Tetragonal VRh2Ga from first principles

The starting structure is a calculated one from the Alexandria database (agm001136961).

PBEsol: plane-wave DFT (our DFT code), gave the structure
PET-MAD-S 1.6: machine-learned potential, relaxed for itself

Computing times, on virtual CPUs of a shared AMD EPYC server
Method | k-points | One run
PBEsol (our DFT code) | 13×13×6 | 18 s on 1 CPU
r2SCAN (our DFT code) | 13×13×6 | 39 s on 1 CPU
HSE06 (our DFT code) | 11×11×5 | 46 s on 4 CPUs
HISS (our DFT code) | 11×11×5 | 46 s on 4 CPUs
PET-MAD-S 1.6 | n/a | under 1 s on 1 CPU
PBEsol+DMFT (w2dynamics) | 22×22×8 | not given
One run is the wall time to compute the 4-atom cell from scratch, at fixed geometry with those k-points, plus any analysis of its bands, orbitals and charges, which differs between methods. DMFT's k-points and times are for primitive cells, which can have fewer atoms, and one run covers its bands and all the iterations of its loop.

The plasma energy is the unscreened one, from the bands' slopes on the Fermi surface, which was sampled on a fine grid of its own, and not on the k-mesh. It is not the plasmon's energy, which is shifted by transitions between bands. Among metals that have been measured, Drude fits to optical data mostly come within 10% of such values for simple and noble metals. They are up to about 40% lower for transition metals and their compounds, and lower still for strongly correlated ones. The mean over directions is a root mean square. The product ρλ of resistivity and mean free path follows from the Fermi surface alone, which was sampled on a fine grid of its own, and not on the k-mesh. It assumes one mean free path λ for all electrons, and gives neither ρ nor λ by itself. The smaller it is, the less resistivity a thin film's or wire's surfaces add. As a guide to real films it is rough: among metals that have been measured, fits to resistivity against thickness match it for some, and are larger for most, at times tenfold. The mean over directions is a harmonic one.

data_VRh2Ga
_symmetry_space_group_name_H-M 'P4/mmm'
_symmetry_Int_Tables_number 123
_cell_length_a 2.786
_cell_length_b 2.786
_cell_length_c 6.855
_cell_angle_alpha 90
_cell_angle_beta 90
_cell_angle_gamma 90
loop_
_atom_site_label
_atom_site_fract_x
_atom_site_fract_y
_atom_site_fract_z
V1 0.5 0.5 0
Ga1 0.5 0.5 0.5
Rh1 0 0 0.2519

Property | Method and value
Formation energy (eV/atom) | PBEsol gives −0.562, PET-MAD-S 1.6 gives −0.555
Volume per atom (Å³) | PBEsol gives 13.30, PET-MAD-S 1.6 gives 13.57
Drude plasma energy (mean over directions), in eV | PBEsol gives 5.74
Resistivity times mean free path, ρλ (mean over directions), in 10⁻¹⁶ Ω m² | PBEsol gives 8.09

It has no band gap in PBEsol, and the states at the Fermi level are mainly V d and Rh d. It has none in HSE06 or HISS either. Dynamical mean-field theory (PBEsol+DMFT in w2dynamics; U = 4.5 eV and J = 0.67 eV on Rh d; U = 4.9 eV and J = 0.64 eV on V d) describes the paramagnet at 600 K. Such results depend on U and J. The paramagnet is a Fermi liquid. It has a mass enhancement of 1.3 and no large unscreened d moment.

At 0 K, PBEsol in the program VASP finds no imaginary vibration at the zone centre, though PET-MAD-S 1.6 finds it unstable, with imaginary vibration in a supercell of 16 atoms (down to 72i cm⁻¹).